Relaxed structures: FeCo2B

In FeCo2B, every Fe atom was replaced by Mn, Ni or Pd. Each began in the structure of FeCo2B, and the atoms and the lattice relaxed within its symmetry.

PdCo2B (Pnma), held on the lattice of FeCo2B, spin-polarized, relaxed in PBEsol (VASP):
{"group": "Pnma", "cell": {"a": 5.2, "b": 6.484, "c": 4.346}, "sites": [["B", "4c", 0.1099, 0.75, 0.9071], ["Co", "8d", 0.1825, 0.0612, 0.1445], ["Pd", "4c", 0.0297, 0.25, 0.6303]]}
